Relaxed structures: TaSn3Se8

One point defect at a time was put into TaSn3Se8: Se-on-Sn antisite (site 1 of 2); Sn vacancy (site 2 of 2); Se-on-Sn antisite (site 2 of 2). The perfect cell has 36 atoms. Its lattice was held, and the atoms relaxed.

A neutral Se-on-Sn antisite (site 1 of 2) in TaSn3Se8 (P-3m1), 36-atom cell, relaxed in r2SCAN+D3(BJ) (VASP):
{"group": "P31m", "cell": {"a": 6.487, "c": 24.919}, "sites": [["Se", "1a", 0, 0, 0.7532], ["Se", "3c", 0, 0.3276, 0.8174], ["Se", "3c", 0, 0.3331, 0.0607], ["Se", "3c", 0, 0.3334, 0.3104], ["Se", "3c", 0, 0.3339, 0.565], ["Se", "3c", 0, 0.6663, 0.9386], ["Se", "3c", 0, 0.6667, 0.1819], ["Se", "3c", 0, 0.6668, 0.4365], ["Se", "3c", 0, 0.6725, 0.6896], ["Sn", "1a", 0, 0, 0.2462], ["Sn", "1a", 0, 0, 0.5008], ["Sn", "2b", "1/3", "2/3", 0.2462], ["Sn", "2b", "1/3", "2/3", 0.5007], ["Sn", "2b", "1/3", "2/3", 0.7536], ["Ta", "1a", 0, 0, 0.9995], ["Ta", "2b", "1/3", "2/3", 0.9997]]}

A neutral Se-on-Sn antisite (site 1 of 2) in TaSn3Se8 (P-3m1), 36-atom cell, relaxed in rev-vdW-DF2 (VASP):
{"group": "P31m", "cell": {"a": 6.522, "c": 24.647}, "sites": [["Se", "1a", 0, 0, 0.753], ["Se", "3c", 0, 0.3265, 0.8191], ["Se", "3c", 0, 0.3331, 0.0619], ["Se", "3c", 0, 0.3334, 0.3126], ["Se", "3c", 0, 0.3349, 0.5672], ["Se", "3c", 0, 0.6663, 0.9373], ["Se", "3c", 0, 0.6666, 0.18], ["Se", "3c", 0, 0.6679, 0.4345], ["Se", "3c", 0, 0.674, 0.6874], ["Sn", "1a", 0, 0, 0.2464], ["Sn", "1a", 0, 0, 0.5014], ["Sn", "2b", "1/3", "2/3", 0.2464], ["Sn", "2b", "1/3", "2/3", 0.5005], ["Sn", "2b", "1/3", "2/3", 0.7533], ["Ta", "1a", 0, 0, 0.9995], ["Ta", "2b", "1/3", "2/3", 0.9997]]}

A neutral Sn vacancy (site 2 of 2) in TaSn3Se8 (P-3m1), 36-atom cell, relaxed in r2SCAN+D3(BJ) (VASP):
{"group": "P-31m", "cell": {"a": 6.487, "c": 24.919}, "sites": [["Se", "6k", 0, 0.3265, 0.5635], ["Se", "6k", 0, 0.3333, 0.0612], ["Se", "6k", 0, 0.3334, 0.3131], ["Se", "6k", 0, 0.3337, 0.8159], ["Sn", "2d", "1/3", "2/3", 0.5], ["Sn", "2e", 0, 0, 0.2489], ["Sn", "4h", "1/3", "2/3", 0.2491], ["Ta", "1a", 0, 0, 0], ["Ta", "2c", "1/3", "2/3", 0]]}

A neutral Sn vacancy (site 2 of 2) in TaSn3Se8 (P-3m1), 36-atom cell, relaxed in rev-vdW-DF2 (VASP):
{"group": "P-31m", "cell": {"a": 6.522, "c": 24.647}, "sites": [["Se", "6k", 0, 0.3136, 0.5633], ["Se", "6k", 0, 0.3333, 0.0625], ["Se", "6k", 0, 0.3334, 0.8093], ["Se", "6k", 0, 0.3353, 0.3246], ["Sn", "2d", "1/3", "2/3", 0.5], ["Sn", "2e", 0, 0, 0.2579], ["Sn", "4h", "1/3", "2/3", 0.2576], ["Ta", "1a", 0, 0, 0], ["Ta", "2c", "1/3", "2/3", 0]]}

A neutral Se-on-Sn antisite (site 2 of 2) in TaSn3Se8 (P-3m1), 36-atom cell, relaxed in r2SCAN+D3(BJ) (VASP):
{"group": "P-31m", "cell": {"a": 6.487, "c": 24.919}, "sites": [["Se", "1b", 0, 0, 0.5], ["Se", "6k", 0, 0.3275, 0.5639], ["Se", "6k", 0, 0.3329, 0.8174], ["Se", "6k", 0, 0.3333, 0.061], ["Se", "6k", 0, 0.334, 0.3112], ["Sn", "2d", "1/3", "2/3", 0.5], ["Sn", "2e", 0, 0, 0.2471], ["Sn", "4h", "1/3", "2/3", 0.2468], ["Ta", "1a", 0, 0, 0], ["Ta", "2c", "1/3", "2/3", 0]]}

A neutral Se-on-Sn antisite (site 2 of 2) in TaSn3Se8 (P-3m1), 36-atom cell, relaxed in rev-vdW-DF2 (VASP):
{"group": "P-31m", "cell": {"a": 6.522, "c": 24.647}, "sites": [["Se", "1b", 0, 0, 0.5], ["Se", "6k", 0, 0.3263, 0.566], ["Se", "6k", 0, 0.3328, 0.8195], ["Se", "6k", 0, 0.3334, 0.0623], ["Se", "6k", 0, 0.3343, 0.3132], ["Sn", "2d", "1/3", "2/3", 0.5], ["Sn", "2e", 0, 0, 0.2471], ["Sn", "4h", "1/3", "2/3", 0.2467], ["Ta", "1a", 0, 0, 0], ["Ta", "2c", "1/3", "2/3", 0]]}
